Relaxed structures: GeSi7

In GeSi7, every Ge atom was replaced by C or Sn. Each began in the structure of GeSi7, and the atoms and the lattice relaxed within its symmetry.

GeSi7 (P-4m2), relaxed in WC (GPAW):
{"group": "P-4m2", "cell": {"a": 3.866, "c": 10.93}, "sites": [["Ge", "1d", 0, 0, 0.5], ["Si", "1a", 0, 0, 0], ["Si", "2f", 0.5, 0.5, 0.2477], ["Si", "2g", 0, 0.5, 0.1238], ["Si", "2g", 0, 0.5, 0.629]]}

GeSi7 (P-4m2), relaxed in vdW-DF-cx (SIESTA):
{"group": "P-4m2", "cell": {"a": 3.899, "c": 11.025}, "sites": [["Ge", "1d", 0, 0, 0.5], ["Si", "1a", 0, 0, 0], ["Si", "2f", 0.5, 0.5, 0.2477], ["Si", "2g", 0, 0.5, 0.1238], ["Si", "2g", 0, 0.5, 0.6291]]}

CSi7 (P-4m2), relaxed in WC (GPAW):
{"group": "P-4m2", "cell": {"a": 3.645, "c": 10.416}, "sites": [["C", "1d", 0, 0, 0.5], ["Si", "1a", 0, 0, 0], ["Si", "2f", 0.5, 0.5, 0.2707], ["Si", "2g", 0, 0.5, 0.1358], ["Si", "2g", 0, 0.5, 0.5931]]}

SnSi7 (P-4m2), relaxed in WC (GPAW):
{"group": "P-4m2", "cell": {"a": 3.932, "c": 11.182}, "sites": [["Si", "1a", 0, 0, 0], ["Si", "2f", 0.5, 0.5, 0.2388], ["Si", "2g", 0, 0.5, 0.1193], ["Si", "2g", 0, 0.5, 0.6436], ["Sn", "1d", 0, 0, 0.5]]}

SnSi7 (P-4m2), relaxed in vdW-DF-cx (SIESTA):
{"group": "P-4m2", "cell": {"a": 3.969, "c": 11.283}, "sites": [["Si", "1a", 0, 0, 0], ["Si", "2f", 0.5, 0.5, 0.2387], ["Si", "2g", 0, 0.5, 0.1192], ["Si", "2g", 0, 0.5, 0.6437], ["Sn", "1d", 0, 0, 0.5]]}

SnSi7 (P-4m2), held on the lattice of GeSi7, relaxed in r2SCAN (VASP):
{"group": "P-4m2", "cell": {"a": 3.868, "c": 10.916}, "sites": [["Si", "1a", 0, 0, 0], ["Si", "2f", 0.5, 0.5, 0.2386], ["Si", "2g", 0, 0.5, 0.1192], ["Si", "2g", 0, 0.5, 0.6442], ["Sn", "1d", 0, 0, 0.5]]}

SnSi7 (P-4m2), held on the lattice of GeSi7, relaxed in WC (GPAW):
{"group": "P-4m2", "cell": {"a": 3.87, "c": 10.911}, "sites": [["Si", "1a", 0, 0, 0], ["Si", "2f", 0.5, 0.5, 0.2385], ["Si", "2g", 0, 0.5, 0.1192], ["Si", "2g", 0, 0.5, 0.6442], ["Sn", "1d", 0, 0, 0.5]]}
